Relaxed structures: Cd2SSe

A uniaxial stress strained Cd2SSe along [0001]. Positive strain is tensile. The atoms and the rest of the lattice relaxed, so that the only stress is the imposed one.

Cd2SSe (P3m1), +1% uniaxial strain along [0001], relaxed in PBE (VASP):
{"group": "P3m1", "cell": {"a": 4.278, "c": 7.076}, "sites": [["Cd", "1a", 0, 0, 0.012], ["Cd", "1b", "1/3", "2/3", 0.4909], ["S", "1a", 0, 0, 0.3766], ["Se", "1b", "1/3", "2/3", 0.8722]]}

Cd2SSe (P3m1), +2% uniaxial strain along [0001], relaxed in PBE (VASP):
{"group": "P3m1", "cell": {"a": 4.265, "c": 7.146}, "sites": [["Cd", "1a", 0, 0, 0.0131], ["Cd", "1b", "1/3", "2/3", 0.4922], ["S", "1a", 0, 0, 0.3753], ["Se", "1b", "1/3", "2/3", 0.8711]]}

Cd2SSe (P3m1), +3% uniaxial strain along [0001], relaxed in PBE (VASP):
{"group": "P3m1", "cell": {"a": 4.253, "c": 7.216}, "sites": [["Cd", "1a", 0, 0, 0.0141], ["Cd", "1b", "1/3", "2/3", 0.4934], ["S", "1a", 0, 0, 0.3741], ["Se", "1b", "1/3", "2/3", 0.8701]]}

Cd2SSe (P3m1), +3% uniaxial strain along [0001], other dimensions held, relaxed in PBE (VASP):
{"group": "P3m1", "cell": {"a": 4.291, "c": 7.216}, "sites": [["Cd", "1a", 0, 0, 0.0131], ["Cd", "1b", "1/3", "2/3", 0.4925], ["S", "1a", 0, 0, 0.3748], ["Se", "1b", "1/3", "2/3", 0.8713]]}
